Au4MnWO6 (P-1)

The starting structure is that of CuTl4O6Te (P-1), with Cu replaced by Mn, Tl replaced by Au, and Te replaced by W.

Method
VASP relaxed the atoms and the lattice in PBE+U, with PBE PAW potentials (O, Mn_pv, W_sv, Au), a 520 eV cutoff, Gaussian smearing of 0.05 eV, U = 3.9 eV on Mn d, U = 6.2 eV on W d and 5×3×3 k-points along the computed cell's own vectors. r2SCAN was run once at that geometry, with no U, from the same starting spins. The spins are collinear and spin–orbit coupling is left out, so no moment has an orbital part. An atom's moment is the part within a sphere round it, so the atoms' moments needn't add up to the cell's. In a test, such moments on V to Ni lay typically 0.2 to 0.4 μB from measured ordered moments. In a test, a search of spin orders like the one below ended with antiparallel spins for three in four known antiferromagnets, and with parallel ones for seven in eight ferromagnets.

Computing times, on virtual CPUs of a shared Intel Xeon server
Method | k-points | Work | Runs | Total CPU time
PBE+U (VASP) | 5×3×3 | 1 cell of 24 atoms, relaxed | 5 | 5.1 h
r2SCAN (VASP) | 5×3×3 | 1 cell of 24 atoms, fixed geometry | 1 | 2.6 h
A total includes any relaxation, mostly from another method's geometry, and further runs for band edges, spin states, other properties or references, whose cells and meshes can differ.

The atoms moved far, or the cell changed much in shape, as it relaxed. So its bonds may not be those of the starting structure. In a metal, r2SCAN tends to overstate moments. The PBE+U formation energy is against the pure elements, each relaxed by the same method but with no U on Mn or W. It includes the fitted corrections of Wang et al. (2021) that the Materials Project uses: −0.687 eV for each O, −1.668 eV for each Mn and −4.438 eV for each W. In a test on known compounds, such values lay typically 0.05 eV per atom from measured enthalpies, and over 0.18 in one case of ten. It doesn't show whether the crystal is stable against other compounds.

Results
Property | Method and value
Net spin moment of the 24-atom cell | PBE+U gives 5.22 μB, r2SCAN gives 5.20 μB
Formation energy | PBE+U gives −1.140 eV/atom
Volume | PBE+U gives 16.95 Å³ per atom

In PBE+U the state given has parallel spins, and no gap or one of under 0.1 eV. Its spins started with sizes of 5 μB on Mn and 0.6 μB on W. The crystal was first relaxed from a start with parallel spins, and one other pattern of signs was then tried at that geometry. The first state is the one given. The other had antiparallel spins that cancel, and lay 32 meV per atom of Mn above it. An order that wasn't tried may lie lower. The relaxation kept the symmetry of the atoms and their starting spins. Any distortions of under 0.02 Å were then averaged out.

Structure
The crystal is triclinic, P-1 (No. 2), with a = 4.975 Å, b = 8.694 Å, c = 10.125 Å, α = 69.1°, β = 85.4°, γ = 84.5°. These and the sites are of the conventional cell, and the computed one has 24 atoms.

Element | Site | Position | Spin moment in PBE+U (μB) | Spin moment in r2SCAN (μB)
O | 2i | 0.1218, 0.1610, 0.8637 | −0.02 | −0.01
O | 2i | 0.4369, 0.0194, 0.6847 | −0.04 | −0.04
O | 2i | 0.0629, 0.4747, 0.6294 | −0.07 | −0.02
O | 2i | 0.0407, 0.7828, 0.4163 | −0.04 | 0.00
O | 2i | 0.4422, 0.3626, 0.4889 | −0.07 | −0.01
O | 2i | 0.4388, 0.6748, 0.2658 | −0.06 | −0.03
Mn | 2i | 0.2476, 0.5814, 0.4430 | 3.16 | 2.91
W | 2i | 0.2669, 0.2137, 0.6835 | 0.04 | 0.03
Au | 2i | 0.0413, 0.2614, 0.0247 | −0.04 | −0.03
Au | 2i | 0.0162, 0.6028, 0.7839 | −0.04 | −0.03
Au | 2i | 0.5191, 0.2334, 0.1931 | −0.11 | −0.11
Au | 2i | 0.4709, 0.5697, 0.0988 | −0.10 | −0.10